Crystal record: TlNaSn2I6 (P4/mmm)

TlNaSn2I6 was modelled from CsKPb2I6 (P4/mmm; itself made from CsPbI3 by substitution) by replacing Cs by Tl, then replacing K by Na, then replacing Pb by Sn.

The geometry is from PBEsol (VASP, 450 eV cutoff) under symmetry constraints. Single-point runs followed with r2SCAN (our DFT code). Values from the machine-learned potential PET-MAD-S 1.6 follow a separate relaxation.

Computing times, on virtual CPUs of a shared Intel Xeon (Granite Rapids) server
Method | k-points | One run
PBEsol (VASP) | 4×4×2 | not given
r2SCAN (our DFT code) | 4×4×2 | 2.1 min on 2 CPUs
PET-MAD-S 1.6 | n/a | under 1 s on 1 CPU
One run is the wall time to compute the 10-atom cell from scratch, at fixed geometry with those k-points, plus any analysis of its bands, orbitals and charges, which differs between methods.

A machine-learned potential finds that this structure, once disturbed, distorts and gains at least 129 meV per atom. Spin-orbit coupling is left out of the properties listed below, though the crystal holds I and Tl. The formation energy's elemental references include the I2 molecule.

The crystal is tetragonal, P4/mmm (No. 123), with a = 6.092 Å, c = 12.224 Å. Its sites are Na 1c (1/2, 1/2, 0); I 1a (0, 0, 0), 4i (0, 1/2, 0.2651), 1b (0, 0, 1/2); Tl 1d (1/2, 1/2, 1/2); Sn 2g (0, 0, 0.2520). Sn has 6 I at 3.03 to 3.08 Å.

At 0 K, PBEsol in our DFT code finds it unstable, with imaginary vibration at the zone centre (down to 79i cm⁻¹).

Property | Method and value
Band gap (eV) | PBEsol gives 0.10, r2SCAN gives 0.25
Formation energy (eV/atom) | PBEsol gives −0.681, PET-MAD-S 1.6 gives −0.742
Volume per atom (Å³) | PBEsol gives 45.36, PET-MAD-S 1.6 gives 46.78
Highest TO phonon at Γ (cm⁻¹) | PET-MAD-S 1.6 gives 126

The PBEsol gap is so narrow that the bands may be crossed or inverted. The hybrid HSE06@PBE in the program GPAW has no result, as it needs a gap in the underlying bands, and they have none.